Relaxed structures: CaAuGa

The outermost plane of Ca on both faces of a (100) film of CaAuGa was replaced by Sr, Y or Ba. The film has 12 atoms in its cell. They relaxed, at the in-plane lattice that an earlier step gave it.

A (100) film of CaAuGa, about 8 Å thick (on the ordered crystal's own axes), relaxed in PBEsol:
12
Lattice="7.215 0 0 0 4.5336 0 0 0 19.9079" pbc="T T F"
Ca 5.253 0 6.584
Ga 0.614 2.267 7.301
Au 3.225 2.267 7.452
Au 0.32 0 8.551
Ga 2.993 0 8.635
Ca 5.405 2.267 9.464
Ca 1.56 2.267 10.444
Ga 3.972 0 11.273
Au 6.645 0 11.357
Au 3.74 2.267 12.456
Ga 6.352 2.267 12.607
Ca 1.712 0 13.324

A (100) film of CaAuGa, about 8 Å thick (on the ordered crystal's own axes), with Sr for the outermost Ca, relaxed in PBEsol:
12
Lattice="7.215 0 0 0 4.5336 0 0 0 19.7403" pbc="T T F"
Sr 5.293 0 6.289
Ga 0.608 2.267 7.198
Au 3.185 2.267 7.368
Au 0.35 0 8.485
Ga 3.015 0 8.553
Ca 5.409 2.267 9.368
Ca 1.556 2.267 10.372
Ga 3.95 0 11.187
Au 6.615 0 11.255
Au 3.78 2.267 12.372
Ga 6.357 2.267 12.542
Sr 1.672 0 13.451

A (100) film of CaAuGa, about 8 Å thick (on the ordered crystal's own axes), with Y for the outermost Ca, relaxed in PBEsol:
12
Lattice="7.215 0 0 0 4.5336 0 0 0 19.7403" pbc="T T F"
Y 5.31 0 6.668
Ga 0.705 2.267 7.127
Au 3.412 2.267 7.28
Au 0.299 0 8.475
Ga 2.965 0 8.515
Ca 5.394 2.267 9.463
Ca 1.571 2.267 10.277
Ga 4.001 0 11.226
Au 6.666 0 11.265
Au 3.553 2.267 12.461
Ga 6.26 2.267 12.613
Y 1.656 0 13.072

A (100) film of CaAuGa, about 8 Å thick (on the ordered crystal's own axes), with Ba for the outermost Ca, relaxed in PBEsol:
12
Lattice="7.215 0 0 0 4.5336 0 0 0 19.7403" pbc="T T F"
Ba 5.286 0 6.109
Ga 0.598 2.267 7.183
Au 3.151 2.267 7.383
Au 0.359 0 8.489
Ga 3.014 0 8.567
Ca 5.414 2.267 9.357
Ca 1.552 2.267 10.383
Ga 3.952 0 11.173
Au 6.607 0 11.251
Au 3.814 2.267 12.357
Ga 6.367 2.267 12.557
Ba 1.679 0 13.631
